Relaxed structures: Y2TeS

In Y2TeS, every Y atom was replaced by Sc, La or Lu. Each began in the structure of Y2TeS, and the atoms and the lattice relaxed within its symmetry.

Y2TeS (R-3m), relaxed in optB88-vdW (VASP):
{"group": "R-3m", "cell": {"a": 4.09, "c": 20.708}, "sites": [["S", "3b", 0, 0, 0.5], ["Te", "3a", 0, 0, 0], ["Y", "6c", 0, 0, 0.2341]]}

Y2TeS (R-3m), relaxed in MS0 (VASP):
{"group": "R-3m", "cell": {"a": 4.093, "c": 20.758}, "sites": [["S", "3b", 0, 0, 0.5], ["Te", "3a", 0, 0, 0], ["Y", "6c", 0, 0, 0.2339]]}

Y2TeS (R-3m), relaxed in r2SCAN+rVV10+SOC (our DFT code):
{"group": "R-3m", "cell": {"a": 4.074, "c": 20.677}, "sites": [["S", "3b", 0, 0, 0.5], ["Te", "3a", 0, 0, 0], ["Y", "6c", 0, 0, 0.2342]]}

Sc2TeS (R-3m), relaxed in r2SCAN (our DFT code):
{"group": "R-3m", "cell": {"a": 3.88, "c": 19.593}, "sites": [["S", "3b", 0, 0, 0.5], ["Sc", "6c", 0, 0, 0.2325], ["Te", "3a", 0, 0, 0]]}

Sc2TeS (R-3m), relaxed in optB88-vdW (VASP):
{"group": "R-3m", "cell": {"a": 3.882, "c": 19.6}, "sites": [["S", "3b", 0, 0, 0.5], ["Sc", "6c", 0, 0, 0.2325], ["Te", "3a", 0, 0, 0]]}

Sc2TeS (R-3m), relaxed in r2SCAN+rVV10+SOC (our DFT code):
{"group": "R-3m", "cell": {"a": 3.864, "c": 19.532}, "sites": [["S", "3b", 0, 0, 0.5], ["Sc", "6c", 0, 0, 0.2326], ["Te", "3a", 0, 0, 0]]}

La2TeS (R-3m), relaxed in r2SCAN (our DFT code):
{"group": "R-3m", "cell": {"a": 4.336, "c": 21.906}, "sites": [["La", "6c", 0, 0, 0.2366], ["S", "3b", 0, 0, 0.5], ["Te", "3a", 0, 0, 0]]}

La2TeS (R-3m), relaxed in optB88-vdW (VASP):
{"group": "R-3m", "cell": {"a": 4.326, "c": 21.871}, "sites": [["La", "6c", 0, 0, 0.2367], ["S", "3b", 0, 0, 0.5], ["Te", "3a", 0, 0, 0]]}

La2TeS (R-3m), relaxed in r2SCAN+rVV10+SOC (our DFT code):
{"group": "R-3m", "cell": {"a": 4.315, "c": 21.815}, "sites": [["La", "6c", 0, 0, 0.2368], ["S", "3b", 0, 0, 0.5], ["Te", "3a", 0, 0, 0]]}

Lu2TeS (R-3m), relaxed in optB88-vdW (VASP):
{"group": "R-3m", "cell": {"a": 4.001, "c": 20.171}, "sites": [["Lu", "6c", 0, 0, 0.233], ["S", "3b", 0, 0, 0.5], ["Te", "3a", 0, 0, 0]]}

Lu2TeS (R-3m), relaxed in MS0 (VASP):
{"group": "R-3m", "cell": {"a": 3.977, "c": 20.097}, "sites": [["Lu", "6c", 0, 0, 0.2333], ["S", "3b", 0, 0, 0.5], ["Te", "3a", 0, 0, 0]]}

Lu2TeS (R-3m), relaxed in r2SCAN+rVV10+SOC (our DFT code):
{"group": "R-3m", "cell": {"a": 3.963, "c": 20.082}, "sites": [["Lu", "6c", 0, 0, 0.2331], ["S", "3b", 0, 0, 0.5], ["Te", "3a", 0, 0, 0]]}

Sc2TeS (R-3m), held on the lattice of Y2TeS, relaxed in r2SCAN (our DFT code):
{"group": "R-3m", "cell": {"a": 4.091, "c": 20.746}, "sites": [["S", "3b", 0, 0, 0.5], ["Sc", "6c", 0, 0, 0.2312], ["Te", "3a", 0, 0, 0]]}

Sc2TeS (R-3m), held on the lattice of Y2TeS, relaxed in optB88-vdW (VASP):
{"group": "R-3m", "cell": {"a": 4.09, "c": 20.708}, "sites": [["S", "3b", 0, 0, 0.5], ["Sc", "6c", 0, 0, 0.2313], ["Te", "3a", 0, 0, 0]]}

Sc2TeS (R-3m), held on the lattice of Y2TeS, relaxed in r2SCAN+rVV10+SOC (our DFT code):
{"group": "R-3m", "cell": {"a": 4.074, "c": 20.676}, "sites": [["S", "3b", 0, 0, 0.5], ["Sc", "6c", 0, 0, 0.2313], ["Te", "3a", 0, 0, 0]]}
